Relaxed structures: IrRhZnSn

Films of IrRhZnSn with (110) faces were cut to different thicknesses. Each has the bulk's composition, and bare surfaces. The in-plane lattice was held at the bulk's, and all atoms relaxed.

IrRhZnSn (F-43m), relaxed in PBEsol:
{"group": "F-43m", "cell": {"a": 6.208}, "sites": [["Ir", "4b", 0, 0, 0.5], ["Rh", "4a", 0, 0, 0], ["Sn", "4d", 0.25, 0.25, 0.75], ["Zn", "4c", 0.25, 0.25, 0.25]]}

The (110) surface of IrRhZnSn (F-43m), 4.4 Å film, relaxed in r2SCAN:
8
Lattice="6.229 0 0 0 4.4046 0 0 0 15.1949" pbc="T T F"
Sn 1.519 0 6.259
Zn 4.709 0 6.468
Rh 3.167 2.202 6.625
Ir 6.177 2.202 6.713
Ir 3.063 0 8.482
Rh 0.053 0 8.57
Zn 1.595 2.202 8.727
Sn 4.633 2.202 8.936

The (110) surface of IrRhZnSn (F-43m), 4.4 Å film, relaxed in PBEsol:
8
Lattice="6.2082 0 0 0 4.3899 0 0 0 15.1949" pbc="T T F"
Sn 1.518 0 6.251
Zn 4.689 0 6.458
Rh 3.16 2.195 6.645
Ir 6.153 2.195 6.721
Ir 3.049 0 8.474
Rh 0.056 0 8.55
Zn 1.585 2.195 8.737
Sn 4.623 2.195 8.944

The (110) surface of IrRhZnSn (F-43m), 6.6 Å film, relaxed in r2SCAN:
12
Lattice="6.229 0 0 0 4.4046 0 0 0 17.3899" pbc="T T F"
Sn 1.548 0 6.338
Zn 4.696 0 6.446
Ir 0.016 2.202 6.633
Rh 3.102 2.202 6.621
Rh 0.038 0 8.695
Ir 3.056 0 8.695
Zn 1.555 2.202 8.695
Sn 4.658 2.202 8.695
Ir 0.016 2.202 10.757
Rh 3.102 2.202 10.768
Zn 4.696 0 10.944
Sn 1.548 0 11.052

The (110) surface of IrRhZnSn (F-43m), 6.6 Å film, relaxed in PBEsol:
12
Lattice="6.2082 0 0 0 4.3899 0 0 0 17.3899" pbc="T T F"
Sn 1.545 0 6.34
Zn 4.679 0 6.447
Ir 0.015 2.195 6.638
Rh 3.092 2.195 6.632
Rh 0.043 0 8.695
Ir 3.042 0 8.695
Zn 1.548 2.195 8.695
Sn 4.644 2.195 8.695
Ir 0.015 2.195 10.752
Rh 3.092 2.195 10.758
Zn 4.679 0 10.943
Sn 1.545 0 11.05

The (110) surface of IrRhZnSn (F-43m), 8.8 Å film, relaxed in r2SCAN:
16
Lattice="6.229 0 0 0 4.4046 0 0 0 19.5848" pbc="T T F"
Sn 1.545 0 6.28
Zn 4.707 0 6.396
Rh 3.098 2.202 6.639
Ir 0.024 2.202 6.655
Rh 0.015 0 8.714
Ir 3.082 0 8.671
Zn 1.55 2.202 8.72
Sn 4.667 2.202 8.722
Sn 1.553 0 10.862
Zn 4.665 0 10.864
Rh 3.129 2.202 10.871
Ir 6.197 2.202 10.914
Ir 3.138 0 12.93
Rh 6.212 0 12.945
Zn 1.592 2.202 13.189
Sn 4.659 2.202 13.304

The (110) surface of IrRhZnSn (F-43m), 8.8 Å film, relaxed in PBEsol:
16
Lattice="6.2082 0 0 0 4.3899 0 0 0 19.5848" pbc="T T F"
Sn 1.542 0 6.289
Zn 4.688 0 6.404
Ir 0.023 2.195 6.667
Rh 3.087 2.195 6.657
Rh 0.017 0 8.71
Ir 3.071 0 8.671
Zn 1.544 2.195 8.73
Sn 4.652 2.195 8.731
Sn 1.548 0 10.854
Zn 4.648 0 10.855
Rh 3.121 2.195 10.874
Ir 6.175 2.195 10.914
Ir 3.127 0 12.918
Rh 6.191 0 12.928
Zn 1.584 2.195 13.18
Sn 4.646 2.195 13.295

The (110) surface of IrRhZnSn (F-43m), 11.0 Å film, relaxed in r2SCAN:
20
Lattice="6.229 0 0 0 4.4046 0 0 0 21.7797" pbc="T T F"
Sn 1.548 0 6.275
Zn 4.709 0 6.39
Ir 0.035 2.202 6.647
Rh 3.087 2.202 6.639
Rh 0.011 0 8.73
Ir 3.087 0 8.699
Zn 1.553 2.202 8.699
Sn 4.665 2.202 8.697
Sn 1.558 0 10.89
Zn 4.663 0 10.89
Rh 3.114 2.202 10.89
Ir 6.222 2.202 10.89
Rh 0.011 0 13.049
Ir 3.087 0 13.081
Zn 1.553 2.202 13.081
Sn 4.665 2.202 13.083
Ir 0.035 2.202 15.132
Rh 3.087 2.202 15.14
Zn 4.709 0 15.389
Sn 1.548 0 15.505

The (110) surface of IrRhZnSn (F-43m), 11.0 Å film, relaxed in PBEsol:
20
Lattice="6.2082 0 0 0 4.3899 0 0 0 21.7797" pbc="T T F"
Sn 1.544 0 6.29
Zn 4.691 0 6.406
Ir 0.034 2.195 6.663
Rh 3.075 2.195 6.659
Rh 0.014 0 8.735
Ir 3.075 0 8.703
Zn 1.547 2.195 8.711
Sn 4.65 2.195 8.709
Sn 1.554 0 10.89
Zn 4.647 0 10.89
Rh 3.104 2.195 10.89
Ir 6.203 2.195 10.89
Rh 0.014 0 13.045
Ir 3.075 0 13.076
Zn 1.547 2.195 13.069
Sn 4.65 2.195 13.071
Ir 0.034 2.195 15.117
Rh 3.075 2.195 15.121
Zn 4.691 0 15.373
Sn 1.544 0 15.49
